BaSr2O3 (Cmcm)

BaSr2O3 was built from BaO (P63/mmc) by replacing 66.7% of the Ba by Sr in an ordered pattern.

How was it computed?
Structure relaxed by r2SCAN in our DFT code. Also run on that structure: G0W0@r2SCAN (VASP). Relaxed separately: PBEsol (our DFT code).

Computing times, on virtual CPUs of a shared AMD EPYC server
Method | k-points | One run
r2SCAN (our DFT code) | 4×4×4 | 48 s on 1 CPU
PBEsol (our DFT code) | 4×4×4 | 56 s on 1 CPU
r2SCAN+D3(BJ) (our DFT code) | 4×4×4 | 23 s on 1 CPU
mBEEF (VASP) | 4×4×4 | not given
HSE06 (VASP) | 3×3×2 | not given
DD-r2SCANH (VASP) | 3×3×2 | not given
G0W0@r2SCAN (VASP) | 3×3×2 | not given
evGW0@PBEsol (VASP) | 2×2×2 | not given
One run is the wall time to compute the 12-atom cell from scratch, at fixed geometry with those k-points, plus any analysis of its bands, orbitals and charges, which differs between methods. One run of DD-r2SCANH (VASP) leaves out the run for its permittivity.

The G0W0@r2SCAN k-mesh misses a band edge, which was reached by a step of 0.26 eV along the r2SCAN bands.

Where are the atoms?
The crystal is orthorhombic (Cmcm). Its primitive cell in extended XYZ format, in Å:
12
Lattice="5.4221 3.1304 0 5.4515 -3.1814 0 0 0 -6.3335" pbc="T T T"
O 5.382 -3.061 0
O 3.625 -0.017 0
O 7.319 -0.154 0
O 5.382 -3.061 -3.167
O 3.625 -0.017 -3.167
O 7.319 -0.154 -3.167
Sr 5.445 -1.094 -4.75
Sr 9.053 -1.083 -4.75
Sr 7.255 -2.121 -1.583
Sr 9.069 0.998 -1.583
Ba 1.818 -1.06 -4.75
Ba 5.431 1.026 -1.583

What does the calculation predict?
Method | Band gap (eV) | Formation energy (eV/atom) | Volume per atom (Å³) | Mean static permittivity
r2SCAN | 3.18 | −2.823 | 18.11 | 16.7
G0W0@r2SCAN | 4.18 | n/a | n/a | n/a
PBEsol | 2.70 | −2.669 | 17.63 | 18.4

In r2SCAN the gap is indirect; the valence edge is mainly O p; the conduction edge is mainly Sr d and Ba d. The self-consistent evGW0@PBEsol in the program VASP gives a band gap of 4.34 eV. The hybrid DD-r2SCANH in the program VASP disagrees on the band gap, giving 5.24 eV.

What is known of its stability?
At 0 K, r2SCAN finds no imaginary vibration at the zone centre. Its r2SCAN energy of mixing from BaO and SrO in the P63/mmc structure is +19 meV/atom.